Relaxed structures: TaCrC2

Films of TaCrC2 with (11-20) faces were cut to different thicknesses. Each has the bulk's composition, and bare surfaces. The in-plane lattice was held at the bulk's, and all atoms relaxed.

The (11-20) surface of TaCrC2 (P-6m2), 3.6 Å film, relaxed in PBE (VASP) (doubtful):
8
Lattice="4.224 0 0 0 6.1979 0 0 0 14.7902" pbc="T T F"
C 2.355 1.067 6.336
Ta 0.243 0.92 6.461
C 0.243 5.108 6.633
Cr 2.355 5.301 6.913
Cr 2.355 2.202 7.877
C 0.243 2.01 8.157
Ta 0.243 4.019 8.329
C 2.355 4.166 8.454

The (11-20) surface of TaCrC2 (P-6m2), 5.4 Å film, relaxed in PBE (VASP) (doubtful):
12
Lattice="4.224 0 0 0 6.1979 0 0 0 16.5805" pbc="T T F"
C 2.355 1.15 6.302
Ta 0.243 1.001 6.442
C 0.243 5.233 6.7
Cr 2.355 5.487 7.113
C 0.243 1.802 8.29
Cr 2.355 1.856 8.29
C 2.355 3.835 8.29
Ta 0.243 3.954 8.29
Cr 2.355 5.487 9.467
C 0.243 5.233 9.88
Ta 0.243 1.001 10.139
C 2.355 1.15 10.278

The (11-20) surface of TaCrC2 (P-6m2), 7.2 Å film, relaxed in PBE (VASP) (doubtful):
16
Lattice="4.224 0 0 0 6.1979 0 0 0 18.3707" pbc="T T F"
C 2.355 0.775 6.211
Ta 0.243 0.775 6.342
C 0.243 2.276 7.627
C 0.243 5.472 7.628
Cr 2.355 2.115 7.834
Cr 2.355 5.632 7.834
Ta 0.243 3.874 8.965
C 2.355 3.874 9.07
C 2.355 0.775 9.301
Ta 0.243 0.775 9.405
Cr 2.355 2.533 10.536
Cr 2.355 5.214 10.536
C 0.243 2.373 10.743
C 0.243 5.375 10.743
Ta 0.243 3.874 12.029
C 2.355 3.873 12.16
